Relaxed structures: Ti2CN

One point defect at a time was put into Ti2CN: N-on-C antisite; N vacancy; Ti vacancy. The perfect cell has 28 atoms. Its lattice was held, and the atoms relaxed.

A neutral N-on-C antisite in Ti2CN (R-3m), 28-atom cell, relaxed in PBE (Quantum ESPRESSO):
{"group": "R-3", "cell": {"a": 8.018, "c": 14.883}, "sites": [["C", "18f", 0.0482, 0.239, 0.6667], ["N", "3a", 0, 0, 0], ["N", "3b", 0, 0, 0.5], ["N", "18f", 0.0465, 0.2379, 0.1666], ["Ti", "6c", 0, 0, 0.2509], ["Ti", "18f", 0.0472, 0.2394, 0.9174], ["Ti", "18f", 0.0475, 0.2383, 0.4159]]}

A neutral N vacancy in Ti2CN (R-3m), 28-atom cell, relaxed in PBE (Quantum ESPRESSO):
{"group": "R-3", "cell": {"a": 8.018, "c": 14.883}, "sites": [["C", "3b", 0, 0, 0.5], ["C", "18f", 0.0471, 0.2381, 0.1662], ["N", "18f", 0.0483, 0.2396, 0.6666], ["Ti", "6c", 0, 0, 0.2494], ["Ti", "18f", 0.0441, 0.2374, 0.4166], ["Ti", "18f", 0.0471, 0.2478, 0.9137]]}

A neutral Ti vacancy in Ti2CN (R-3m), 28-atom cell, relaxed in PBE (Quantum ESPRESSO):
{"group": "R3", "cell": {"a": 8.018, "c": 14.883}, "sites": [["C", "3a", 0, 0, 0.6443], ["C", "9b", 0.0451, 0.2373, 0.3092], ["C", "9b", 0.1368, 0.7167, 0.6441], ["N", "3a", 0, 0, 0.1402], ["N", "9b", 0.05, 0.2496, 0.806], ["N", "9b", 0.1398, 0.7106, 0.1438], ["Ti", "3a", 0, 0, 0.3923], ["Ti", "9b", 0.0482, 0.2334, 0.0558], ["Ti", "9b", 0.0501, 0.2434, 0.5607], ["Ti", "9b", 0.1383, 0.7168, 0.8932], ["Ti", "9b", 0.1492, 0.7159, 0.397]]}
